Relaxed structures: SrAu10Al2

In SrAu10Al2, one Au atom in 20 (next to 2 Al, 7 Au and 1 Sr) was replaced by Pd or Pt. All runs used one cell of 26 atoms, in which the atoms and the lattice relaxed.

SrAu10Al2 (P-1), relaxed in r2SCAN (VASP):
{"group": "P-1", "cell": {"a": 5.555, "b": 6.761, "c": 7.716, "alpha": 81.49, "beta": 69.08, "gamma": 65.92}, "sites": [["Al", "1b", 0, 0, 0.5], ["Al", "1f", 0.5, 0, 0.5], ["Au", "1c", 0, 0.5, 0], ["Au", "1e", 0.5, 0.5, 0], ["Au", "2i", 0.0148, 0.3183, 0.6577], ["Au", "2i", 0.2612, 0.2269, 0.2494], ["Au", "2i", 0.3299, 0.6821, 0.6589], ["Au", "2i", 0.4858, 0.7727, 0.2499], ["Sr", "1a", 0, 0, 0]]}

SrAu10Al2 (P-1), relaxed in PBEsol (VASP):
{"group": "P-1", "cell": {"a": 5.513, "b": 6.772, "c": 7.505, "alpha": 81.46, "beta": 68.66, "gamma": 66.35}, "sites": [["Al", "1b", 0, 0, 0.5], ["Al", "1f", 0.5, 0, 0.5], ["Au", "1c", 0, 0.5, 0], ["Au", "1e", 0.5, 0.5, 0], ["Au", "2i", 0.0121, 0.3259, 0.6546], ["Au", "2i", 0.2677, 0.2231, 0.2437], ["Au", "2i", 0.3336, 0.6744, 0.6552], ["Au", "2i", 0.4878, 0.7765, 0.244], ["Sr", "1a", 0, 0, 0]]}

Pd substituting for Au (next to 2 Al, 7 Au and 1 Sr) in SrAu10Al2 (P-1), 1 in 20, relaxed in r2SCAN (VASP):
26
Lattice="2.713 6.1504 0.0167 -2.7437 0.0323 7.2019 8.3225 -6.2317 0.0072" pbc="T T T"
Au 6.934 -3.164 0.029
Sr -0.012 0.017 0.048
Au 1.35 3.055 0.031
Au 8.275 -1.472 1.821
Au 2.761 -1.436 1.784
Au 8.329 1.344 1.844
Au 2.747 1.367 1.802
Au 5.541 1.912 2.449
Au 5.527 -2.018 2.487
Pd 0.036 1.977 2.536
Au 2.687 4.144 2.51
Al -1.352 0.037 3.576
Al 1.362 0.009 3.565
Al 4.143 -0.035 3.599
Al 6.911 -0.046 3.622
Au 5.595 -4.21 4.736
Au 2.727 -1.965 4.729
Au 2.775 1.971 4.722
Au 8.274 -1.992 4.761
Au -0.008 -1.363 5.437
Au 5.506 -1.42 5.439
Au 0.017 1.447 5.371
Au 5.536 1.388 5.39
Sr 2.786 -0.024 7.201
Au 4.138 3.045 7.213
Au 1.369 3.068 7.213

Pd substituting for Au (next to 2 Al, 7 Au and 1 Sr) in SrAu10Al2 (P-1), 1 in 20, relaxed in PBEsol (VASP):
26
Lattice="2.6909 6.1634 0.0132 -2.7197 0.0281 7.0179 8.2536 -6.2443 0.0123" pbc="T T T"
Au 6.876 -3.167 0.028
Au 1.338 3.07 0.027
Sr 8.245 -6.223 0.05
Au 2.74 -1.419 1.714
Au 2.723 1.352 1.718
Au 8.206 -1.46 1.75
Au 8.25 1.328 1.763
Au 5.481 -2.066 2.441
Au 5.49 1.965 2.417
Pd 0.03 2.019 2.49
Au 2.665 4.114 2.455
Al -1.34 0.036 3.486
Al 1.352 0.009 3.478
Al 4.109 -0.034 3.51
Al 6.855 -0.049 3.533
Au 5.557 -4.178 4.597
Au 8.211 -2.057 4.616
Au 2.715 -2.018 4.593
Au 2.746 2.012 4.582
Au -0.001 -1.361 5.319
Au 5.468 -1.41 5.331
Au 0.017 1.415 5.284
Au 5.493 1.369 5.287
Sr 2.761 -0.022 7.022
Au 1.359 3.08 7.03
Au 4.104 3.05 7.028

Pt substituting for Au (next to 2 Al, 7 Au and 1 Sr) in SrAu10Al2 (P-1), 1 in 20, relaxed in r2SCAN (VASP):
26
Lattice="2.6964 6.1296 0.0289 -2.7455 0.0541 7.2271 8.3473 -6.2441 -0.0044" pbc="T T T"
Au 6.939 -3.151 0.026
Au 9.683 -3.179 0.035
Sr -0.012 0.01 0.046
Au 2.754 -1.445 1.823
Au 8.311 1.304 1.83
Au 2.79 1.361 1.79
Au 8.279 -1.549 1.911
Au 5.506 -2.028 2.492
Pt 0.042 1.885 2.473
Au 5.558 1.892 2.46
Au 2.678 4.113 2.532
Al 7.002 -6.17 3.568
Al 6.916 -0.053 3.638
Al 1.364 0.041 3.564
Al 4.145 -0.025 3.616
Au 5.616 -4.226 4.76
Au 2.731 -1.954 4.753
Au 8.271 -2.001 4.804
Au 2.79 1.96 4.762
Au 5.506 -1.431 5.429
Au -0.005 -1.346 5.394
Au 5.543 1.38 5.431
Au 0.019 1.465 5.413
Au 1.431 -3.059 7.211
Sr 2.786 -0.01 7.234
Au 1.364 3.114 7.233

Pt substituting for Au (next to 2 Al, 7 Au and 1 Sr) in SrAu10Al2 (P-1), 1 in 20, relaxed in PBEsol (VASP):
26
Lattice="2.6829 6.1479 0.0198 -2.7206 0.0395 7.0335 8.2694 -6.2469 0.0075" pbc="T T T"
Sr 8.26 -6.231 0.043
Au 9.597 -3.165 0.04
Au 6.878 -3.147 0.03
Au 2.757 1.346 1.695
Au 8.237 1.3 1.743
Au 8.209 -1.509 1.823
Au 2.736 -1.425 1.753
Au 5.466 -2.073 2.446
Pt 0.034 1.946 2.448
Au 5.504 1.954 2.428
Au 2.664 4.088 2.465
Al 6.934 -6.182 3.49
Al 1.354 0.038 3.472
Al 4.112 -0.021 3.521
Al 6.861 -0.046 3.546
Au 5.568 -4.189 4.614
Au 8.209 -2.075 4.641
Au 2.721 -2.014 4.613
Au 2.762 2.001 4.608
Au 0.002 -1.354 5.273
Au 5.471 -1.42 5.314
Au 0.022 1.417 5.33
Au 5.499 1.358 5.327
Au 1.414 -3.072 7.025
Sr 2.763 -0.012 7.045
Au 1.358 3.122 7.04
